Relaxed structures: InSe

The crystal structure of InSe was changed from Pnnm to P21/c or Pnma. The composition was held, and the atoms and the lattice relaxed within each structure's symmetry.

InSe (Pnnm), started as Pnnm, relaxed in LDA (CP2K):
{"group": "Pnnm", "cell": {"a": 4.363, "b": 11.045, "c": 4.102}, "sites": [["In", "4g", 0.1015, 0.1193, 0], ["Se", "4g", 0.0013, 0.3544, 0]]}

InSe (Pnma), unstable to distortion according to a learned potential, relaxed in PBEsol (Quantum ESPRESSO):
{"group": "Pnma", "cell": {"a": 9.614, "b": 3.938, "c": 5.389}, "sites": [["In", "4c", 0.0629, 0.25, 0.1941], ["Se", "4c", 0.1665, 0.75, 0.4838]]}

InSe (Pnma), unstable to distortion according to a learned potential, relaxed in LDA (CP2K):
{"group": "Pnma", "cell": {"a": 9.543, "b": 3.926, "c": 5.338}, "sites": [["In", "4c", 0.0629, 0.25, 0.1919], ["Se", "4c", 0.1663, 0.75, 0.4828]]}
